Relaxed structures: SrLaFeSnO6

In SrLaFeSnO6, one Sn atom in 4 was replaced by Al or Sb. All runs used one cell of 40 atoms, in which the atoms and the lattice relaxed.

SrLaFeSnO6 (Pc), spin-polarized, not the ground state, relaxed in HISS:
{"group": "Pc", "cell": {"a": 5.604, "b": 5.643, "c": 9.703, "beta": 125.17}, "sites": [["Fe", "2a", 0.2436, 0.2476, 0.7502], ["La", "2a", 0.484, 0.2879, 0.4993], ["O", "2a", 0.0045, 0.4718, 0.7863], ["O", "2a", 0.0753, 0.0368, 0.2907], ["O", "2a", 0.428, 0.4732, 0.2129], ["O", "2a", 0.4907, 0.0411, 0.7087], ["O", "2a", 0.5562, 0.2702, 0.9977], ["O", "2a", 0.9139, 0.2363, 0.501], ["Sn", "2a", 0.7435, 0.2463, 0.2497], ["Sr", "2a", 0.999, 0.2237, 0.9998]]}

Al substituting for Sn in SrLaFeSnO6 (Pc), 1 in 4, spin-polarized, not the ground state, relaxed in r2SCAN:
40
Lattice="5.6039 5.5925 0.006 -5.6085 5.597 0.0171 -5.5916 0.0184 7.8972" pbc="T T T"
O 2.476 7.148 0.046
O -1.614 5.378 1.671
O 3.987 5.404 1.701
O -1.242 8.226 1.688
O -1.197 2.593 1.792
Fe -2.774 1.417 1.969
Sn -5.579 4.213 1.993
Sn 0.04 4.213 1.979
Fe -2.764 6.982 1.992
O -3.969 8.551 2.212
O -4.003 2.948 2.286
O -4.384 5.848 2.303
O 1.232 5.841 2.274
O -2.264 6.934 3.946
O -2.461 1.377 3.997
O -5.899 4.109 4.008
O -0.276 4.172 3.995
Sr -2.774 4.262 4.01
La -5.683 7.128 4.042
Sr -2.796 9.952 3.993
La 0.203 7.132 4.051
O -4.32 5.718 5.627
O -4.122 8.493 5.637
O -4.054 2.843 5.74
O 1.374 5.741 5.72
Fe -5.561 4.221 5.93
Al -8.368 6.989 5.949
Sn -2.754 6.998 5.933
Fe -5.563 9.82 5.942
O -7.108 5.537 6.142
O -6.934 8.287 6.141
O -6.866 2.774 6.236
O -1.472 5.447 6.267
La -2.712 3.935 7.846
La -8.34 4.208 7.806
Sr -5.519 1.332 7.88
O -5.158 4.273 7.868
Sr -5.624 6.915 7.855
O -8.627 7.022 7.871
O -5.158 9.836 7.888

Al substituting for Sn in SrLaFeSnO6 (Pc), 1 in 4, spin-polarized, not the ground state, relaxed in PBEsol:
40
Lattice="5.5734 5.5854 0.0058 -5.579 5.591 0.0104 -5.5572 0.0142 7.869" pbc="T T T"
O 2.433 7.166 0.048
O -1.625 5.362 1.643
O 3.941 5.389 1.669
O -1.232 8.2 1.654
O -1.19 2.58 1.751
Fe -2.755 1.413 1.962
Sn -5.551 4.212 1.981
Sn 0.044 4.213 1.969
Fe -2.751 6.969 1.976
O -3.933 8.54 2.223
O -3.963 2.955 2.297
O -4.372 5.864 2.311
O 1.219 5.855 2.29
O -2.22 6.902 3.917
O -2.421 1.369 3.983
O -5.891 4.081 3.999
O -0.295 4.132 3.988
Sr -2.765 4.29 3.993
La -5.637 7.171 4.015
La 0.211 7.167 4.037
Sr -2.787 9.979 3.97
O -4.348 5.754 5.574
O -4.055 8.533 5.599
O -3.991 2.878 5.71
O 1.322 5.776 5.675
Fe -5.529 4.218 5.906
Al -8.317 6.971 5.921
Sn -2.736 6.983 5.906
Fe -5.525 9.81 5.915
O -7.111 5.473 6.139
O -6.853 8.231 6.129
O -6.774 2.724 6.232
O -1.503 5.382 6.258
La -2.684 3.887 7.816
La -8.279 4.136 7.787
O -5.093 4.283 7.829
Sr -5.601 6.868 7.822
O -8.595 7.016 7.842
O -5.101 9.838 7.846
Sr -5.486 1.29 7.853

Al substituting for Sn in SrLaFeSnO6 (Pc), 1 in 4, spin-polarized, not the ground state, relaxed in HSE06:
40
Lattice="5.5757 5.5781 0.0045 -5.5982 5.6006 0.0119 -5.5699 0.0227 7.9006" pbc="T T T"
O 2.449 7.167 0.027
O -1.616 5.37 1.66
O 3.965 5.388 1.693
O -1.255 8.221 1.677
O -1.198 2.59 1.778
Fe -2.766 1.417 1.962
Sn -5.566 4.219 1.993
Sn 0.034 4.209 1.975
Fe -2.766 6.974 1.998
O -3.972 8.548 2.208
O -4.001 2.948 2.3
O -4.378 5.848 2.318
O 1.219 5.836 2.274
O -2.44 1.374 4.002
O -5.892 4.097 4.006
O -0.287 4.142 3.983
Sr -2.77 4.266 4.012
O -2.248 6.918 3.957
La -5.676 7.156 4.04
Sr -2.806 9.963 3.987
La 0.211 7.143 4.055
O -4.34 5.733 5.619
O -4.097 8.5 5.623
O -4.021 2.86 5.734
O 1.336 5.747 5.708
Fe -5.547 4.226 5.93
Al -8.348 6.988 5.947
Sn -2.753 6.992 5.931
Fe -5.559 9.818 5.94
O -6.898 8.27 6.148
O -6.819 2.768 6.239
O -7.114 5.518 6.152
O -1.505 5.422 6.277
La -2.702 3.898 7.844
La -8.313 4.204 7.801
Sr -5.5 1.321 7.883
O -5.134 4.279 7.869
Sr -5.621 6.905 7.854
O -8.616 7.028 7.868
O -5.14 9.842 7.898

Al substituting for Sn in SrLaFeSnO6 (Pc), 1 in 4, spin-polarized, not the ground state, relaxed in HISS:
40
Lattice="5.5594 5.5495 0.0057 -5.5806 5.5706 0.0156 -5.5547 0.0254 7.8684" pbc="T T T"
O 2.456 7.118 0.023
O -1.602 5.346 1.67
O 3.963 5.366 1.702
O -1.247 8.182 1.694
O -1.192 2.581 1.786
Fe -2.759 1.411 1.954
Sn -5.549 4.196 1.987
Sn 0.032 4.186 1.969
Fe -2.756 6.938 1.996
O 1.218 5.797 2.247
O -3.964 8.505 2.191
O -3.991 2.935 2.273
O -4.362 5.808 2.297
O -2.262 6.89 3.948
O -2.457 1.374 3.983
O -5.86 4.09 3.989
O -0.273 4.142 3.966
Sr -2.758 4.231 3.997
La -5.666 7.096 4.03
La 0.204 7.087 4.037
Sr -2.795 9.898 3.976
O -4.302 5.682 5.616
O -4.099 8.437 5.612
O -4.027 2.834 5.723
O 1.353 5.697 5.704
Fe -5.53 4.205 5.909
Al -8.325 6.956 5.927
Sn -2.746 6.959 5.91
Fe -5.544 9.766 5.921
O -7.068 5.513 6.112
O -6.893 8.246 6.116
O -6.816 2.771 6.199
O -1.482 5.422 6.243
Sr -5.482 1.33 7.85
La -2.699 3.901 7.815
La -8.298 4.208 7.77
O -5.141 4.252 7.841
Sr -5.602 6.884 7.827
O -8.577 6.984 7.842
O -5.147 9.783 7.873

Sb substituting for Sn in SrLaFeSnO6 (Pc), 1 in 4, spin-polarized, not the ground state, relaxed in r2SCAN:
40
Lattice="5.6477 5.6931 -0.0036 -5.6418 5.6873 -0.0091 -5.6182 -0.0117 7.9794" pbc="T T T"
Sr -0.021 1.256 0.014
La -2.741 4.025 0.01
La 2.909 4.082 0.019
Sr 0.019 6.952 -0.003
O 2.488 7.205 0.021
O -1.606 5.478 1.628
O -1.234 2.672 1.713
O 4.04 5.477 1.683
O -1.228 8.367 1.673
Fe -2.788 1.41 1.991
Sn -5.598 4.282 1.997
Sn 0.039 4.288 1.989
Fe -2.766 7.098 1.984
O -4.023 2.991 2.309
O -4.401 5.931 2.315
O 1.24 5.933 2.331
O -4.018 8.691 2.264
O -2.298 1.322 4.044
O -5.964 4.123 4.014
O -0.326 4.151 4.002
Sr -2.802 4.438 3.976
O -2.298 7.037 3.964
La -5.51 7.34 3.984
La 0.091 7.333 3.98
Sr -2.8 10.094 3.974
O -4.407 5.907 5.628
O 1.289 5.944 5.641
O -3.957 2.967 5.67
O -4.034 8.692 5.685
Fe -5.587 4.275 5.981
Sb -8.41 7.088 5.979
Sn -2.76 7.082 5.979
Fe -5.578 9.962 5.975
O -6.84 2.675 6.301
O -1.562 5.435 6.314
O -7.285 5.481 6.31
O -6.871 8.309 6.287
O -8.803 7.224 7.926
O -5.116 4.345 7.953
O -5.103 10.021 7.967

Sb substituting for Sn in SrLaFeSnO6 (Pc), 1 in 4, spin-polarized, not the ground state, relaxed in PBEsol:
40
Lattice="5.6147 5.6908 0.0011 -5.6114 5.6875 -0.0089 -5.5835 -0.0071 7.9513" pbc="T T T"
Sr -0.031 1.232 0.018
La -2.718 3.993 0.016
La 2.902 4.044 0.028
Sr 0.012 6.924 0.004
O 2.452 7.231 0.027
O -1.623 5.461 1.605
O -1.212 2.657 1.69
O 3.988 5.457 1.66
O -1.209 8.347 1.653
Fe -2.77 1.407 1.988
Sn -5.567 4.288 1.987
Sn 0.041 4.291 1.985
Fe -2.746 7.094 1.98
O -3.979 3.009 2.317
O -4.395 5.957 2.322
O 1.215 5.956 2.349
O -3.973 8.705 2.282
O -2.254 1.308 4.019
O -5.956 4.111 4.01
O -0.345 4.13 4.008
Sr -2.793 4.463 3.962
O -2.262 7.014 3.95
La -5.468 7.369 3.966
La 0.1 7.366 3.964
Sr -2.792 10.123 3.961
O -3.94 2.989 5.626
O -4.411 5.912 5.597
O 1.251 5.946 5.606
O -4.006 8.709 5.642
Fe -5.556 4.282 5.962
Sb -8.361 7.089 5.96
Sn -2.742 7.08 5.961
Fe -5.543 9.971 5.954
O -6.773 2.677 6.292
O -1.561 5.414 6.32
O -7.242 5.456 6.315
O -6.807 8.312 6.289
O -5.054 4.365 7.916
O -8.778 7.248 7.912
O -5.053 10.041 7.926

Sb substituting for Sn in SrLaFeSnO6 (Pc), 1 in 4, spin-polarized, not the ground state, relaxed in HSE06:
40
Lattice="5.6417 5.6998 -0.0181 -5.6396 5.6978 -0.0097 -5.624 -0.0205 7.956" pbc="T T T"
Sr -0.015 1.269 0.019
La -2.72 3.997 0.001
La 2.888 4.076 -0.006
O 0.516 4.358 0.02
O 2.466 7.199 0.021
O -1.617 5.482 1.628
O 4.026 5.488 1.644
O -1.238 8.385 1.62
O -1.24 2.677 1.716
Sn -5.601 4.29 1.963
Sn 0.038 4.296 2.002
Fe -2.761 7.113 1.973
Fe 2.842 7.094 1.965
O -4.018 2.994 2.278
O -4.401 5.942 2.279
O -4.024 8.688 2.282
O 1.226 5.942 2.357
O -2.283 7.058 3.923
O -2.299 1.288 4.027
O -5.961 4.132 3.952
O -0.336 4.133 4.01
Sr -2.823 4.458 3.956
La -5.514 7.337 3.964
La 0.098 7.407 3.983
Sr -2.784 10.103 3.961
O -3.9 2.946 5.634
O -4.386 5.968 5.566
O 1.236 5.965 5.632
O -4.033 8.734 5.664
Sn -2.767 7.08 5.947
Fe -5.579 9.974 5.941
Fe -5.592 4.282 5.969
Sb -8.411 7.09 5.957
O -6.839 8.29 6.245
O -6.874 2.624 6.303
O -1.581 5.403 6.279
O -7.36 5.491 6.31
Sr -5.617 6.9 7.932
O -8.807 7.263 7.902
O -5.112 10.038 7.901
